Relaxed structures: MgCo2P2

In MgCo2P2, every Mg atom was replaced by Li, K or Cd. Each began in the structure of MgCo2P2, and the atoms and the lattice relaxed within its symmetry.

MgCo2P2 (I4/mmm), relaxed in LDA (GPAW):
{"group": "I4/mmm", "cell": {"a": 3.709, "c": 8.894}, "sites": [["Co", "4d", 0, 0.5, 0.25], ["Mg", "2a", 0, 0, 0], ["P", "4e", 0, 0, 0.3778]]}

MgCo2P2 (I4/mmm), relaxed in vdW-DF3-opt2 (Quantum ESPRESSO):
{"group": "I4/mmm", "cell": {"a": 3.755, "c": 8.986}, "sites": [["Co", "4d", 0, 0.5, 0.25], ["Mg", "2a", 0, 0, 0], ["P", "4e", 0, 0, 0.3775]]}

LiCo2P2 (I4/mmm), relaxed in PBEsol (our DFT code):
{"group": "I4/mmm", "cell": {"a": 3.64, "c": 9.167}, "sites": [["Co", "4d", 0, 0.5, 0.25], ["Li", "2a", 0, 0, 0], ["P", "4e", 0, 0, 0.3791]]}

LiCo2P2 (I4/mmm), relaxed in LDA (GPAW):
{"group": "I4/mmm", "cell": {"a": 3.621, "c": 9.112}, "sites": [["Co", "4d", 0, 0.5, 0.25], ["Li", "2a", 0, 0, 0], ["P", "4e", 0, 0, 0.3791]]}

LiCo2P2 (I4/mmm), relaxed in vdW-DF3-opt2 (Quantum ESPRESSO):
{"group": "I4/mmm", "cell": {"a": 3.661, "c": 9.216}, "sites": [["Co", "4d", 0, 0.5, 0.25], ["Li", "2a", 0, 0, 0], ["P", "4e", 0, 0, 0.3788]]}

LiCo2P2 (I4/mmm), relaxed in r2SCAN+rVV10 (our DFT code):
{"group": "I4/mmm", "cell": {"a": 3.63, "c": 9.214}, "sites": [["Co", "4d", 0, 0.5, 0.25], ["Li", "2a", 0, 0, 0], ["P", "4e", 0, 0, 0.3799]]}

LiCo2P2 (I4/mmm), relaxed in HSE06 (our DFT code):
{"group": "I4/mmm", "cell": {"a": 3.617, "c": 9.16}, "sites": [["Co", "4d", 0, 0.5, 0.25], ["Li", "2a", 0, 0, 0], ["P", "4e", 0, 0, 0.3802]]}

KCo2P2 (I4/mmm), relaxed in r2SCAN (our DFT code):
{"group": "I4/mmm", "cell": {"a": 3.636, "c": 13.242}, "sites": [["Co", "4d", 0, 0.5, 0.25], ["K", "2a", 0, 0, 0], ["P", "4e", 0, 0, 0.3405]]}

KCo2P2 (I4/mmm), relaxed in LDA (GPAW):
{"group": "I4/mmm", "cell": {"a": 3.588, "c": 12.765}, "sites": [["Co", "4d", 0, 0.5, 0.25], ["K", "2a", 0, 0, 0], ["P", "4e", 0, 0, 0.3445]]}

KCo2P2 (I4/mmm), relaxed in vdW-DF3-opt2 (Quantum ESPRESSO):
{"group": "I4/mmm", "cell": {"a": 3.635, "c": 13.009}, "sites": [["Co", "4d", 0, 0.5, 0.25], ["K", "2a", 0, 0, 0], ["P", "4e", 0, 0, 0.3433]]}

KCo2P2 (I4/mmm), relaxed in r2SCAN+rVV10 (our DFT code):
{"group": "I4/mmm", "cell": {"a": 3.621, "c": 13.099}, "sites": [["Co", "4d", 0, 0.5, 0.25], ["K", "2a", 0, 0, 0], ["P", "4e", 0, 0, 0.342]]}

KCo2P2 (I4/mmm), relaxed in HSE06 (our DFT code):
{"group": "I4/mmm", "cell": {"a": 3.618, "c": 13.192}, "sites": [["Co", "4d", 0, 0.5, 0.25], ["K", "2a", 0, 0, 0], ["P", "4e", 0, 0, 0.3392]]}

CdCo2P2 (I4/mmm), relaxed in PBEsol (our DFT code):
{"group": "I4/mmm", "cell": {"a": 3.857, "c": 8.739}, "sites": [["Cd", "2a", 0, 0, 0], ["Co", "4d", 0, 0.5, 0.25], ["P", "4e", 0, 0, 0.3738]]}

CdCo2P2 (I4/mmm), relaxed in LDA (GPAW):
{"group": "I4/mmm", "cell": {"a": 3.834, "c": 8.66}, "sites": [["Cd", "2a", 0, 0, 0], ["Co", "4d", 0, 0.5, 0.25], ["P", "4e", 0, 0, 0.3738]]}

CdCo2P2 (I4/mmm), relaxed in vdW-DF3-opt2 (Quantum ESPRESSO):
{"group": "I4/mmm", "cell": {"a": 3.896, "c": 8.759}, "sites": [["Cd", "2a", 0, 0, 0], ["Co", "4d", 0, 0.5, 0.25], ["P", "4e", 0, 0, 0.3728]]}

CdCo2P2 (I4/mmm), relaxed in r2SCAN+rVV10 (our DFT code):
{"group": "I4/mmm", "cell": {"a": 3.853, "c": 8.808}, "sites": [["Cd", "2a", 0, 0, 0], ["Co", "4d", 0, 0.5, 0.25], ["P", "4e", 0, 0, 0.3743]]}

CdCo2P2 (I4/mmm), relaxed in HSE06 (our DFT code):
{"group": "I4/mmm", "cell": {"a": 3.824, "c": 8.813}, "sites": [["Cd", "2a", 0, 0, 0], ["Co", "4d", 0, 0.5, 0.25], ["P", "4e", 0, 0, 0.3753]]}

LiCo2P2 (I4/mmm), held on the lattice of MgCo2P2, relaxed in r2SCAN (our DFT code):
{"group": "I4/mmm", "cell": {"a": 3.727, "c": 9.014}, "sites": [["Co", "4d", 0, 0.5, 0.25], ["Li", "2a", 0, 0, 0], ["P", "4e", 0, 0, 0.3773]]}

LiCo2P2 (I4/mmm), held on the lattice of MgCo2P2, relaxed in PBEsol (our DFT code):
{"group": "I4/mmm", "cell": {"a": 3.732, "c": 8.954}, "sites": [["Co", "4d", 0, 0.5, 0.25], ["Li", "2a", 0, 0, 0], ["P", "4e", 0, 0, 0.3768]]}

LiCo2P2 (I4/mmm), held on the lattice of MgCo2P2, relaxed in LDA (GPAW):
{"group": "I4/mmm", "cell": {"a": 3.709, "c": 8.894}, "sites": [["Co", "4d", 0, 0.5, 0.25], ["Li", "2a", 0, 0, 0], ["P", "4e", 0, 0, 0.3768]]}

LiCo2P2 (I4/mmm), held on the lattice of MgCo2P2, relaxed in vdW-DF3-opt2 (Quantum ESPRESSO):
{"group": "I4/mmm", "cell": {"a": 3.755, "c": 8.986}, "sites": [["Co", "4d", 0, 0.5, 0.25], ["Li", "2a", 0, 0, 0], ["P", "4e", 0, 0, 0.3764]]}

LiCo2P2 (I4/mmm), held on the lattice of MgCo2P2, relaxed in r2SCAN+rVV10 (our DFT code):
{"group": "I4/mmm", "cell": {"a": 3.718, "c": 9.001}, "sites": [["Co", "4d", 0, 0.5, 0.25], ["Li", "2a", 0, 0, 0], ["P", "4e", 0, 0, 0.3776]]}

LiCo2P2 (I4/mmm), held on the lattice of MgCo2P2, relaxed in HSE06 (our DFT code):
{"group": "I4/mmm", "cell": {"a": 3.701, "c": 8.964}, "sites": [["Co", "4d", 0, 0.5, 0.25], ["Li", "2a", 0, 0, 0], ["P", "4e", 0, 0, 0.3789]]}
